Relaxed structures: CrRh3

In CrRh3, one Cr atom in 8 was replaced by Ti or V. All runs used one cell of 32 atoms, in which the atoms and the lattice relaxed.

Ti substituting for Cr in CrRh3 (Pm-3m), 1 in 8, spin-polarized, relaxed in PBEsol:
{"group": "Pm-3m", "cell": {"a": 7.493}, "sites": [["Cr", "1b", 0.5, 0.5, 0.5], ["Cr", "3c", 0, 0.5, 0.5], ["Cr", "3d", 0, 0, 0.5], ["Rh", "12i", 0, 0.2525, 0.2525], ["Rh", "12j", 0.2504, 0.2504, 0.5], ["Ti", "1a", 0, 0, 0]]}

Ti substituting for Cr in CrRh3 (Pm-3m), 1 in 8, spin-polarized, relaxed in HSE06 (doubtful):
{"group": "Pm-3m", "cell": {"a": 7.583}, "sites": [["Cr", "1b", 0.5, 0.5, 0.5], ["Cr", "3c", 0, 0.5, 0.5], ["Cr", "3d", 0, 0, 0.5], ["Rh", "12i", 0, 0.2502, 0.2502], ["Rh", "12j", 0.2497, 0.2497, 0.5], ["Ti", "1a", 0, 0, 0]]}

V substituting for Cr in CrRh3 (Pm-3m), 1 in 8, spin-polarized, relaxed in PBEsol:
{"group": "Pm-3m", "cell": {"a": 7.483}, "sites": [["Cr", "1b", 0.5, 0.5, 0.5], ["Cr", "3c", 0, 0.5, 0.5], ["Cr", "3d", 0, 0, 0.5], ["Rh", "12i", 0, 0.2502, 0.2502], ["Rh", "12j", 0.2501, 0.2501, 0.5], ["V", "1a", 0, 0, 0]]}

V substituting for Cr in CrRh3 (Pm-3m), 1 in 8, spin-polarized, relaxed in HSE06 (doubtful):
{"group": "Pm-3m", "cell": {"a": 7.578}, "sites": [["Cr", "1b", 0.5, 0.5, 0.5], ["Cr", "3c", 0, 0.5, 0.5], ["Cr", "3d", 0, 0, 0.5], ["Rh", "12i", 0, 0.2483, 0.2483], ["Rh", "12j", 0.2497, 0.2497, 0.5], ["V", "1a", 0, 0, 0]]}
